Crystal record: LaFe4As12 (Im-3)

The starting structure is Materials Project mp-22470.

VASP relaxed the atoms and the lattice in PBE, with PBE PAW potentials (Fe_pv, As, La), a 520 eV cutoff, Gaussian smearing of 0.1 eV and 5×5×5 k-points along the computed cell's own vectors. The spins are collinear and spin–orbit coupling is left out, so no moment has an orbital part. An atom's moment is the part within a sphere round it, so the atoms' moments needn't add up to the cell's. In a test, a search of spin orders like the one below ended with antiparallel spins for three in four known antiferromagnets, and with parallel ones for seven in eight ferromagnets.

Computing times, on virtual CPUs of a shared Intel Xeon server
Method | k-points | Work | Runs | Total CPU time
PBE (VASP) | 5×5×5 | 1 cell of 17 atoms, relaxed | 4 | 2.1 h
A total includes any relaxation, mostly from another method's geometry, and further runs for band edges, spin states, other properties or references, whose cells and meshes can differ.

The PBE formation energy is against the pure elements, each relaxed by the same method, and has no fitted corrections. In a test on known compounds, such values lay typically 0.05 eV per atom from measured enthalpies, and over 0.18 in one case of ten. It doesn't show whether the crystal is stable against other compounds.

The crystal is cubic, Im-3 (No. 204), with a = 8.360 Å. These and the sites are of the conventional cell, and the computed one has 17 atoms.

Element | Site | Position | Spin moment in PBE (μB)
Fe | 8c | 1/4, 1/4, 1/4 | 0.16
As | 24g | 0, 0.1569, 0.3437 | 0.00
La | 2a | 0, 0, 0 | −0.02

Net spin moment of the 17-atom cell: PBE gives 0.61 μB
Formation energy: PBE gives −0.405 eV/atom
Volume: PBE gives 17.19 Å³ per atom

In PBE the state given has parallel spins, and no gap or one of under 0.1 eV. Its spins started with sizes of 3 μB on Fe. The crystal was first relaxed from a start with parallel spins, and two other patterns of signs were then tried at that geometry. The first state is the one given. The nearest other had no atom with a moment of 0.1 μB or more, with a net moment of 0.00 μB for this cell, and lay within 1 meV per atom of Fe of it, above or below. So small a difference leaves the true order open. The relaxation kept the symmetry of the atoms and their starting spins. Any distortions of under 0.02 Å were then averaged out.

The measured lattice constant a is 8.3252 Å (quoted by Matsuhira et al., 2009; one of 2 reports), while PBE gives 8.360 Å.